Relaxed structures: TeO3

The amount of Au in TeO3 was varied, by putting it in place of one Te atom in cells of 32 and 16 atoms. In each cell the atoms and the lattice relaxed.

TeO3 (R-3c), relaxed in r2SCAN0:
{"group": "R-3c", "cell": {"a": 4.902, "c": 12.939}, "sites": [["O", "18e", 0, 0.3706, 0.25], ["Te", "6b", 0, 0, 0]]}

Au substituting for Te in TeO3 (R-3c), 12.5% Au, spin-polarized, relaxed in r2SCAN:
{"group": "R-3", "cell": {"a": 9.861, "c": 13.11}, "sites": [["Au", "3b", 0, 0, 0.5], ["O", "18f", 0.0012, 0.1808, 0.7495], ["O", "18f", 0.0025, 0.3213, 0.2476], ["O", "18f", 0.0059, 0.1677, 0.4133], ["O", "18f", 0.0157, 0.8485, 0.9172], ["Te", "3a", 0, 0, 0], ["Te", "9d", 0, 0.5, 0.5], ["Te", "9e", 0, 0.5, 0]]}

Au substituting for Te in TeO3 (R-3c), 12.5% Au, spin-polarized, relaxed in PBEsol:
{"group": "R-3", "cell": {"a": 9.898, "c": 13.14}, "sites": [["Au", "3b", 0, 0, 0.5], ["O", "18f", 0.0015, 0.1782, 0.7493], ["O", "18f", 0.0023, 0.3239, 0.2477], ["O", "18f", 0.0046, 0.1672, 0.4136], ["O", "18f", 0.0126, 0.8454, 0.9172], ["Te", "3a", 0, 0, 0], ["Te", "9d", 0, 0.5, 0.5], ["Te", "9e", 0, 0.5, 0]]}

Au substituting for Te in TeO3 (R-3c), 12.5% Au, spin-polarized, relaxed in r2SCAN0:
{"group": "R-3", "cell": {"a": 9.771, "c": 12.955}, "sites": [["Au", "3b", 0, 0, 0.5], ["O", "18f", 0.0012, 0.1838, 0.7493], ["O", "18f", 0.0022, 0.3181, 0.2479], ["O", "18f", 0.0087, 0.167, 0.414], ["O", "18f", 0.0186, 0.8515, 0.9171], ["Te", "3a", 0, 0, 0], ["Te", "9d", 0, 0.5, 0.5], ["Te", "9e", 0, 0.5, 0]]}

Au substituting for Te in TeO3 (R-3c), 25% Au, spin-polarized, relaxed in r2SCAN:
{"group": "R-3", "cell": {"a": 4.926, "c": 26.169}, "sites": [["Au", "3b", 0, 0, 0.5], ["O", "18f", 0.0007, 0.641, 0.3749], ["O", "18f", 0.0038, 0.6603, 0.8757], ["Te", "3a", 0, 0, 0], ["Te", "6c", 0, 0, 0.2496]]}

Au substituting for Te in TeO3 (R-3c), 25% Au, spin-polarized, relaxed in PBEsol:
{"group": "R-3", "cell": {"a": 4.94, "c": 26.187}, "sites": [["Au", "3a", 0, 0, 0], ["O", "18f", 0.0007, 0.3543, 0.8751], ["O", "18f", 0.0017, 0.3388, 0.3754], ["Te", "3b", 0, 0, 0.5], ["Te", "6c", 0, 0, 0.2508]]}
